Relaxed structures from a DFT study of Cr on C's site in SiC (F-43m); Cr relaxed off the site, like an interstitial beside a vacancy

They can include metastable forms, forms that only their symmetry keeps from distorting, and reference structures, such as a clean host or a free molecule. Many lattices were held, and may come from another functional.

A supercell with the defect (31 C, 1 Cr and 32 Si atoms, charge +1, net moment 3 μB), relaxed in r2SCAN:
64
Lattice="0 8.7081 0 -8.7081 0 0 0 0 8.7081" pbc="T T T"
Si -2.156 6.551 0.001
Si -8.637 0.071 0.071
C -3.265 1.075 1.076
C -5.431 3.277 1.074
C -1.165 3.308 1.069
C -7.632 5.443 1.076
C -3.257 5.451 1.08
C -5.4 7.542 1.069
C -1.055 7.653 1.112
Cr -6.828 1.88 1.88
Si -4.298 2.167 2.168
Si -0.246 2.24 2.24
Si -6.54 4.41 2.168
Si -2.207 4.379 2.179
Si -4.329 6.5 2.179
Si -0.015 6.512 2.185
Si -6.468 8.462 2.24
Si -2.196 8.693 2.185
C -5.431 1.073 3.278
C -1.165 1.069 3.309
C -7.635 3.277 3.278
C -3.272 3.269 3.27
C -5.439 5.436 3.27
C -1.104 5.439 3.268
C -7.639 7.542 3.309
C -3.269 7.604 3.268
Si -0.006 8.702 4.349
Si -6.54 2.167 4.411
Si -2.207 2.179 4.38
Si -4.353 4.354 4.355
Si -0.02 4.363 4.364
Si -6.529 6.5 4.38
Si -2.175 6.532 4.367
Si -4.345 8.687 4.364
C -7.632 1.075 5.443
C -5.439 3.269 5.437
C -1.104 3.268 5.439
C -3.265 5.443 5.443
C -5.44 7.604 5.439
C -3.257 1.079 5.451
C -7.629 5.451 5.451
C -1.083 7.625 5.454
Si -4.329 2.179 6.501
Si -0.015 2.185 6.512
Si -6.529 4.379 6.501
Si -2.175 4.366 6.533
Si -4.342 6.532 6.533
Si -6.523 8.693 6.512
Si -2.156 0.001 6.552
Si -8.707 6.551 6.552
C -5.399 1.069 7.543
C -7.639 3.308 7.543
C -3.269 3.268 7.604
C -5.44 5.439 7.604
C -1.083 5.453 7.625
C -3.255 7.625 7.625
C -1.055 1.112 7.653
C -7.596 7.653 7.653
Si -6.468 2.24 8.462
Si -2.196 2.185 8.693
Si -0.006 4.349 8.702
Si -4.345 4.363 8.688
Si -6.523 6.512 8.693
Si -4.359 8.702 8.702

A supercell with the defect (107 C, 1 Cr and 108 Si atoms, charge +1, net moment 3 μB), relaxed in r2SCAN:
216
Lattice="0 13.0622 0 -13.0622 0 0 0 0 13.0622" pbc="T T T"
Si -4.356 0 0
Si 0 8.706 0
Si -2.155 10.908 0.009
Si -12.984 0.079 0.078
C -7.612 1.075 1.075
C -3.273 1.09 1.09
C -9.79 3.272 1.073
C -5.447 3.265 1.084
C -1.173 3.321 1.073
C -7.622 5.44 1.08
C -11.987 5.451 1.075
C -3.29 5.463 1.084
C -9.797 7.615 1.084
C -5.44 7.623 1.084
C -1.094 7.621 1.086
C -11.972 9.79 1.09
C -7.599 9.772 1.084
C -3.253 9.809 1.09
C -9.741 11.889 1.073
C -5.441 11.968 1.086
C -1.051 12.011 1.121
Cr -11.195 1.867 1.868
Si -8.648 2.165 2.165
Si -4.363 2.179 2.178
Si -0.259 2.245 2.245
Si -10.897 4.415 2.165
Si -6.53 4.358 2.171
Si -2.226 4.392 2.183
Si -8.704 6.533 2.171
Si -4.365 6.541 2.177
Si -0.013 6.538 2.176
Si -10.884 8.699 2.178
Si -6.521 8.697 2.177
Si -2.184 8.705 2.179
Si -8.67 10.836 2.183
Si -4.357 10.879 2.179
Si -0.007 10.857 2.191
Si -10.817 12.803 2.245
Si -6.525 13.049 2.176
Si -2.205 13.055 2.191
C -9.789 1.074 3.273
C -5.447 1.084 3.265
C -1.173 1.073 3.322
C -11.988 3.273 3.273
C -7.618 3.266 3.266
C -3.283 3.272 3.272
C -9.796 5.444 3.266
C -5.449 5.444 3.264
C -1.102 5.448 3.265
C -11.978 7.615 3.265
C -7.618 7.613 3.264
C -3.273 7.619 3.267
C -9.79 9.779 3.272
C -5.443 9.79 3.267
C -1.099 9.784 3.271
C -11.989 11.89 3.322
C -7.614 11.96 3.265
C -3.278 11.963 3.271
Si -10.897 2.165 4.414
Si -6.53 2.171 4.358
Si -2.226 2.183 4.392
Si -8.71 4.353 4.352
Si -4.367 4.359 4.359
Si -0.026 4.361 4.361
Si -10.891 6.533 4.358
Si -6.533 6.529 4.355
Si -2.187 6.537 4.36
Si -8.703 8.695 4.359
Si -4.356 8.706 4.358
Si -0.005 8.7 4.361
Si -10.879 10.836 4.392
Si -6.525 10.875 4.36
Si -2.184 10.878 4.359
Si -8.701 13.037 4.361
Si -4.362 13.057 4.361
Si -0.01 13.053 4.357
C -7.622 1.08 5.44
C -9.797 3.266 5.444
C -5.449 3.264 5.444
C -1.102 3.265 5.448
C -11.982 5.44 5.44
C -7.623 5.439 5.439
C -3.273 5.444 5.444
C -9.798 7.613 5.444
C -5.445 7.617 5.443
C -1.095 7.619 5.447
C -7.618 9.789 5.444
C -3.268 9.794 5.448
C -9.797 11.96 5.448
C -5.443 11.967 5.447
C -1.094 11.968 5.446
C -11.987 1.075 5.451
C -3.29 1.084 5.463
C -11.978 9.772 5.463
Si -8.704 2.171 6.532
Si -4.365 2.177 6.54
Si -0.013 2.176 6.538
Si -10.891 4.358 6.532
Si -6.533 4.355 6.529
Si -2.187 4.36 6.537
Si -8.707 6.529 6.529
Si -4.357 6.534 6.534
Si -0.007 6.535 6.535
Si -10.885 8.697 6.54
Si -6.528 8.705 6.534
Si -2.18 8.71 6.538
Si -8.702 10.875 6.537
Si -4.352 10.883 6.538
Si -0.004 10.879 6.536
Si -10.886 13.049 6.538
Si -6.527 13.055 6.535
Si -2.184 13.058 6.536
C -9.797 1.084 7.615
C -5.44 1.085 7.623
C -1.094 1.086 7.621
C -11.978 3.265 7.615
C -7.618 3.264 7.613
C -3.273 3.266 7.62
C -9.798 5.444 7.613
C -5.445 5.443 7.617
C -1.095 5.447 7.619
C -11.978 7.623 7.623
C -7.619 7.617 7.617
C -3.267 7.622 7.622
C -9.796 9.789 7.62
C -5.44 9.795 7.622
C -1.091 9.8 7.628
C -11.976 11.968 7.621
C -7.615 11.967 7.619
C -3.263 11.972 7.628
Si 0 0 8.706
Si -10.884 2.179 8.699
Si -6.522 2.177 8.697
Si -2.184 2.179 8.705
Si -8.703 4.359 8.695
Si -4.356 4.359 8.706
Si -0.005 4.361 8.7
Si -10.885 6.54 8.697
Si -6.528 6.534 8.705
Si -2.18 6.538 8.71
Si -8.704 8.706 8.706
Si -4.351 8.712 8.712
Si -0.002 8.716 8.716
Si -10.883 10.879 8.705
Si -6.524 10.883 8.71
Si -2.172 10.89 8.719
Si -8.701 13.057 8.7
Si -4.346 13.061 8.716
C -11.972 1.09 9.79
C -7.599 1.084 9.772
C -3.254 1.09 9.809
C -9.79 3.272 9.779
C -5.443 3.266 9.79
C -1.099 3.271 9.784
C -7.618 5.444 9.789
C -3.268 5.448 9.794
C -11.978 5.463 9.772
C -9.796 7.619 9.79
C -5.44 7.622 9.795
C -1.091 7.628 9.8
C -11.972 9.809 9.809
C -7.614 9.794 9.794
C -3.26 9.802 9.802
C -9.791 11.963 9.784
C -5.435 11.972 9.8
C -1.078 11.984 9.811
Si -8.67 2.183 10.836
Si -10.879 4.392 10.836
Si -2.155 0.009 10.908
Si -4.358 2.179 10.878
Si -0.007 2.191 10.857
Si -6.525 4.36 10.875
Si -2.184 4.359 10.878
Si -8.702 6.537 10.875
Si -4.352 6.538 10.882
Si -0.004 6.536 10.878
Si -10.883 8.705 10.878
Si -6.524 8.71 10.882
Si -2.173 8.719 10.89
Si -13.054 10.908 10.907
Si -8.703 10.878 10.878
Si -4.343 10.89 10.89
Si -10.871 13.055 10.857
Si -6.526 13.059 10.878
C -9.741 1.073 11.89
C -11.989 3.321 11.89
C -5.441 1.086 11.968
C -1.051 1.121 12.011
C -7.614 3.265 11.961
C -3.279 3.271 11.963
C -9.797 5.448 11.961
C -5.443 5.447 11.967
C -1.094 5.445 11.968
C -11.976 7.621 11.968
C -7.615 7.619 11.967
C -3.263 7.628 11.972
C -9.791 9.784 11.963
C -5.435 9.799 11.972
C -1.079 9.811 11.984
C -11.941 12.011 12.011
C -7.617 11.968 11.968
C -3.251 11.984 11.984
Si -10.818 2.244 12.804
Si -6.524 2.176 13.049
Si -8.701 4.361 13.037
Si -10.886 6.538 13.049
Si -2.205 2.191 13.054
Si -4.362 4.361 13.057
Si -0.01 4.357 13.052
Si -6.527 6.535 13.055
Si -2.183 6.536 13.058
Si -8.701 8.7 13.057
Si -4.346 8.716 13.061
Si -10.871 10.857 13.054
Si -6.526 10.879 13.058
Si -8.705 13.053 13.052

A supercell with the defect (31 C, 1 Cr and 32 Si atoms, charge +1, net moment 3 μB), relaxed in HSE06 with r2SCAN's correction to the forces for the k-mesh:
64
Lattice="0 8.6873 0 -8.6873 0 0 0 0 8.6873" pbc="T T T"
Si -2.15 6.538 0
Si -8.609 0.078 0.077
C -3.259 1.071 1.073
C -5.424 3.264 1.067
C -1.167 3.3 1.065
C -7.617 5.428 1.073
C -3.252 5.436 1.076
C -5.387 7.521 1.065
C -1.051 7.636 1.109
Cr -6.813 1.874 1.876
Si -4.288 2.162 2.16
Si -0.251 2.231 2.229
Si -6.525 4.399 2.16
Si -2.203 4.369 2.171
Si -4.318 6.484 2.171
Si -0.016 6.495 2.178
Si -6.457 8.436 2.229
Si -2.192 8.671 2.178
C -5.424 1.065 3.265
C -1.167 1.063 3.302
C -7.622 3.263 3.265
C -3.267 3.259 3.26
C -5.428 5.421 3.26
C -1.104 5.423 3.26
C -7.624 7.521 3.302
C -3.264 7.583 3.26
Si -4.343 4.344 4.342
Si -0.007 8.68 4.336
Si -6.525 2.162 4.397
Si -2.203 2.173 4.367
Si -0.021 4.352 4.35
Si -6.514 6.484 4.367
Si -2.17 6.517 4.354
Si -4.335 8.667 4.35
C -7.617 1.071 5.43
C -3.252 1.074 5.437
C -5.428 3.259 5.422
C -1.104 3.258 5.425
C -7.614 5.436 5.437
C -3.259 5.428 5.43
C -5.429 7.583 5.425
C -1.083 7.605 5.441
Si -2.15 0.002 6.536
Si -4.318 2.173 6.482
Si -0.016 2.18 6.494
Si -6.514 4.369 6.482
Si -2.17 4.356 6.515
Si -8.685 6.538 6.536
Si -4.331 6.517 6.515
Si -6.508 8.671 6.494
C -5.387 1.063 7.522
C -7.624 3.301 7.522
C -1.051 1.108 7.638
C -3.264 3.258 7.585
C -5.429 5.423 7.585
C -1.082 5.439 7.607
C -7.58 7.636 7.638
C -3.248 7.605 7.607
Si -6.456 2.232 8.433
Si -2.192 2.18 8.67
Si -0.007 4.338 8.678
Si -4.335 4.352 8.665
Si -6.508 6.496 8.67
Si -4.349 8.68 8.678

A supercell with the defect (31 C, 1 Cr and 32 Si atoms, charge +1, net moment 3 μB), relaxed in PBEsol with r2SCAN's correction to the forces for the k-mesh:
64
Lattice="0 8.7165 0 -8.7165 0 0 0 0 8.7165" pbc="T T T"
Si -8.674 0.042 0.041
C -3.269 1.07 1.073
C -5.436 3.28 1.073
C -1.164 3.301 1.066
C -7.646 5.447 1.073
C -3.264 5.452 1.079
C -5.416 7.552 1.066
C -1.062 7.654 1.109
Cr -6.759 1.957 1.959
Si -4.289 2.169 2.169
Si -0.22 2.234 2.228
Si -6.548 4.428 2.168
Si -2.206 4.379 2.177
Si -4.337 6.51 2.177
Si -0.016 6.517 2.183
Si -6.483 8.497 2.228
Si -2.2 8.701 2.183
C -5.434 1.068 3.284
C -1.161 1.067 3.302
C -7.648 3.283 3.284
C -3.274 3.272 3.274
C -5.445 5.442 3.274
C -1.108 5.442 3.268
C -7.65 7.555 3.302
C -3.275 7.609 3.268
Si -0.006 8.71 4.345
Si -6.547 2.17 4.425
Si -2.206 2.179 4.377
Si -4.358 4.359 4.357
Si -0.024 4.366 4.365
Si -6.537 6.511 4.377
Si -2.179 6.538 4.366
Si -4.35 8.692 4.365
C -7.645 1.071 5.45
C -5.445 3.271 5.443
C -1.108 3.267 5.443
C -3.271 5.445 5.447
C -5.449 7.608 5.443
C -3.264 1.077 5.454
C -7.64 5.452 5.454
C -1.087 7.629 5.454
Si -4.338 2.179 6.508
Si -0.016 2.186 6.514
Si -6.537 4.379 6.508
Si -2.18 4.367 6.536
Si -4.349 6.537 6.536
Si -6.531 8.701 6.514
Si -0.003 6.553 6.551
Si -2.164 8.713 6.551
C -5.416 1.066 7.556
C -7.651 3.3 7.556
C -3.276 3.267 7.61
C -5.45 5.44 7.61
C -1.088 5.453 7.63
C -3.264 7.628 7.63
C -1.062 1.107 7.656
C -7.609 7.654 7.656
Si -6.486 2.23 8.496
Si -2.201 2.185 8.698
Si -0.008 4.347 8.707
Si -4.352 4.365 8.692
Si -6.532 6.516 8.698
Si -2.164 6.553 8.712
Si -4.369 8.709 8.707
